Relaxed structures from a DFT study of interstitial Ni in SrTiO3 (Pm-3m)

They can include metastable forms and reference structures, such as a clean host or a free molecule. Learned potentials proposed many of the starting structures, and made any amorphous part.

A periodic cell (NiO36Sr12Ti12, charge +4, net moment 2 μB), relaxed in HSE06:
61
Lattice="3.9067 7.8133 3.9067 3.9067 3.9067 -7.8133 -3.9067 7.8133 -3.9067" pbc="T T T"
O 1.819 11.765 -9.893
Ti 1.967 9.713 -9.67
Sr -0.02 7.816 -7.796
Sr 3.858 7.8 -7.85
O 1.934 9.815 -7.842
Sr -0.036 11.732 -7.827
O 1.943 13.648 -7.842
Sr 3.907 15.675 -7.79
Ti -2.012 9.829 -5.971
Ti 5.76 9.754 -5.952
O 1.972 3.927 -5.855
Ti 1.8 5.847 -5.884
O 3.899 5.861 -5.933
O 2.061 7.776 -5.862
O 0.035 9.757 -5.856
Ti 1.933 9.834 -5.853
O 3.9 9.763 -5.933
O 1.988 11.732 -5.852
O 5.764 11.729 -5.914
O 0.005 13.615 -5.854
Ti 1.938 13.689 -5.877
Ti 5.791 13.693 -5.905
O 3.871 13.751 -5.894
O 1.871 15.624 -5.879
O 3.865 17.531 -5.874
O -0.024 5.882 -5.812
O -1.965 7.817 -5.744
Sr -0.008 11.707 -3.958
Sr 7.221 11.703 -3.993
Sr 0.005 3.942 -3.909
O 1.985 5.835 -3.893
O -2.005 6.077 -3.905
Ni -1.985 7.83 -3.913
Sr 3.954 7.847 -3.891
Sr 0.553 7.852 -3.889
O -1.924 9.581 -3.92
O 5.773 9.737 -3.921
O 2.023 9.811 -3.904
Sr 3.824 11.71 -3.944
O 1.947 13.712 -3.892
O 5.756 13.689 -3.934
O 1.949 17.542 -3.89
Ti 1.847 13.619 -2.052
O -0.016 5.918 -1.977
Ti 1.989 5.862 -1.958
Ti 5.886 9.719 -1.985
O 0.009 9.757 -1.976
O -0.039 13.672 -1.95
O 1.935 3.873 -1.904
O 2.036 7.827 -1.937
Ti -1.81 9.832 -1.869
Ti 2.055 9.794 -1.902
O 3.9 9.84 -1.898
O 1.93 11.767 -1.891
O 1.952 5.847 -0.019
Sr 0.036 7.812 -0.005
Sr 3.86 7.816 -0.002
O 1.924 9.79 -0.004
O 1.887 3.856 1.876
O 1.959 11.771 1.887
O 3.877 9.764 1.966

A periodic cell (NiO36Sr12Ti12), relaxed in HSE06:
61
Lattice="3.9067 7.8133 3.9067 3.9067 3.9067 -7.8133 -3.9067 7.8133 -3.9067" pbc="T T T"
O -0.019 9.805 -9.778
O 2 11.722 -9.696
Ti 1.94 13.686 -9.725
Sr 0.008 7.817 -7.791
Sr 3.886 7.781 -7.82
O -1.941 9.755 -7.813
O 1.938 9.758 -7.818
Sr -0.011 11.73 -7.833
O 1.943 13.695 -7.847
Sr 3.879 15.655 -7.811
O 3.917 5.798 -5.916
Ti 1.939 5.86 -5.871
O 2.025 7.798 -5.891
O -1.986 7.864 -5.867
Ti 5.826 9.734 -5.891
Ti -1.971 9.774 -5.865
Ti 1.965 9.806 -5.911
O 3.914 9.78 -5.936
O 1.965 11.711 -5.882
O 0.024 13.665 -5.854
O 3.905 13.675 -5.908
O 1.973 15.637 -5.892
O 0.022 5.915 -5.826
O 5.831 7.81 -5.833
O 0.034 9.741 -5.843
Ti 1.943 13.679 -5.824
O 5.823 15.636 -5.836
O 1.982 13.683 -3.958
Sr 0.014 3.941 -3.908
O -1.967 5.844 -3.86
O 2.017 5.865 -3.918
Sr 0.513 7.829 -3.905
Sr 3.967 7.824 -3.89
Ni -1.948 7.87 -3.862
O 2.046 9.759 -3.917
O 5.778 9.771 -3.923
O -1.933 9.863 -3.912
Sr -0.006 11.684 -3.911
Sr 3.841 11.709 -3.925
Sr 7.31 11.692 -3.929
O 5.799 13.652 -3.92
O 1.995 3.906 -2.001
Ti -1.96 5.841 -1.963
O 0.018 5.827 -1.958
O 0.026 9.775 -1.975
O 1.998 11.684 -1.966
Ti 1.94 13.662 -1.979
O -0.011 1.993 -1.948
Ti 1.974 5.838 -1.926
O 1.986 7.779 -1.912
O 3.917 9.729 -1.895
Ti 5.835 9.733 -1.906
Ti 1.971 9.824 -1.938
O 5.797 11.717 -1.946
O -0.029 13.648 -1.947
O 1.978 5.797 -0.011
Sr 0.007 7.823 -0.033
Sr 3.876 7.812 0.022
O 1.952 9.793 0.013
O 1.932 7.812 1.9
Ti 1.908 9.794 1.904

A periodic cell (NiO36Sr12Ti12, charge +4), relaxed in DD-RSH-CAM:
61
Lattice="3.9067 7.8133 3.9067 3.9067 3.9067 -7.8133 -3.9067 7.8133 -3.9067" pbc="T T T"
Ti 1.966 9.712 -9.689
Ti 2.022 13.753 -9.692
O 1.935 9.819 -7.856
Sr 3.869 7.79 -7.844
Sr -0.014 11.729 -7.845
O 1.94 13.649 -7.847
Sr 3.873 15.656 -7.773
Ti -1.994 9.835 -5.97
Ti 2.091 5.887 -5.865
O 3.911 5.854 -5.91
O 1.907 7.799 -5.883
O 3.883 9.714 -5.931
O 0.017 9.818 -5.876
Ti 1.908 9.831 -5.87
Ti 5.734 9.753 -5.941
O 1.997 11.733 -5.861
O 5.749 11.72 -5.895
Ti 1.931 13.681 -5.864
O 3.875 13.74 -5.875
Ti 5.796 13.687 -5.888
O 1.89 15.628 -5.886
O 3.844 17.598 -5.871
O -0.023 5.876 -5.818
O 0.004 13.617 -5.849
O -1.873 7.782 -5.74
Sr -0.029 11.678 -3.963
Sr 3.821 11.695 -3.955
Sr 7.21 11.686 -3.954
Sr 0.015 3.937 -3.891
O 2.02 5.865 -3.9
O -2.02 6.053 -3.917
Ni -1.952 7.813 -3.918
Sr 3.966 7.847 -3.884
O -1.926 9.576 -3.924
O 5.761 9.741 -3.922
O 2.007 9.809 -3.914
O 1.924 13.713 -3.892
O 5.814 13.707 -3.933
Sr 3.91 15.632 -3.923
O 1.938 17.542 -3.891
Sr 0.585 7.854 -3.843
O -1.96 7.826 -2.1
Ti 1.761 13.617 -2.056
O 0.001 5.874 -1.982
Ti 5.835 9.724 -1.97
O 0.014 9.786 -1.967
O 5.747 11.768 -1.963
O -0.05 13.694 -1.959
O 1.927 3.87 -1.913
Ti 1.98 5.851 -1.934
O 2.015 7.825 -1.921
Ti 2.007 9.802 -1.888
O 3.882 9.789 -1.899
O 1.988 11.79 -1.899
O 1.944 5.85 -0.015
Sr 0.016 7.827 -0.021
Sr 3.834 7.836 -0.026
O 1.924 9.797 0.001
O 1.944 3.877 1.876
O 3.892 9.732 1.948
O 1.938 11.766 1.893

A periodic cell (NiO36Sr12Ti12), relaxed in r2SCAN:
61
Lattice="3.9067 7.8133 3.9067 3.9067 3.9067 -7.8133 -3.9067 7.8133 -3.9067" pbc="T T T"
O -0.019 9.817 -9.788
O 1.922 7.818 -9.725
Ti 1.949 13.664 -9.736
Sr 0.009 7.821 -7.796
Sr 3.882 7.793 -7.814
O 1.937 9.787 -7.831
Sr -0.01 11.718 -7.834
O 1.934 13.675 -7.83
Sr 3.889 15.649 -7.822
O 3.911 5.785 -5.93
Ti 1.948 5.863 -5.863
O 2.038 7.809 -5.895
O 5.823 7.796 -5.85
Ti 5.824 9.733 -5.89
Ti -1.966 9.801 -5.85
Ti 1.963 9.801 -5.909
O 3.91 9.787 -5.928
O 1.951 11.719 -5.874
O 3.896 13.668 -5.9
Ti 5.821 13.694 -5.893
O 1.977 15.625 -5.87
O 0.007 5.932 -5.802
O 0.024 9.719 -5.838
O 0.023 13.677 -5.835
Ti 1.947 13.678 -5.849
Sr 0.008 3.935 -3.914
O 2.039 5.876 -3.913
Sr 0.505 7.827 -3.9
Sr 3.971 7.821 -3.896
Ni -1.951 7.884 -3.919
O -1.921 9.841 -3.931
O 2.044 9.775 -3.907
O 5.781 9.753 -3.918
Sr 0.009 11.706 -3.904
Sr 3.84 11.714 -3.917
Sr 7.312 11.691 -3.916
O 5.773 13.649 -3.913
O 1.984 13.656 -3.916
O 1.974 17.544 -3.896
O 1.992 3.907 -2.013
Ti -1.958 5.836 -1.969
O 0.02 5.834 -1.973
O 0.024 9.791 -1.973
O 2.006 11.738 -1.964
Ti 1.942 13.704 -1.982
O 1.902 15.605 -1.998
O -0.013 1.977 -1.929
Ti 1.977 5.845 -1.93
O -1.894 7.816 -1.925
O 1.983 7.814 -1.903
O 3.913 9.736 -1.897
Ti 5.838 9.739 -1.908
Ti 1.976 9.811 -1.935
O 5.78 11.717 -1.93
O -0.014 13.645 -1.944
O 1.975 5.798 -0.007
Sr 0.014 7.819 -0.023
Sr 3.875 7.823 0.016
O 1.95 9.821 0.004
O 1.927 13.605 0.032
O 1.933 7.806 1.893
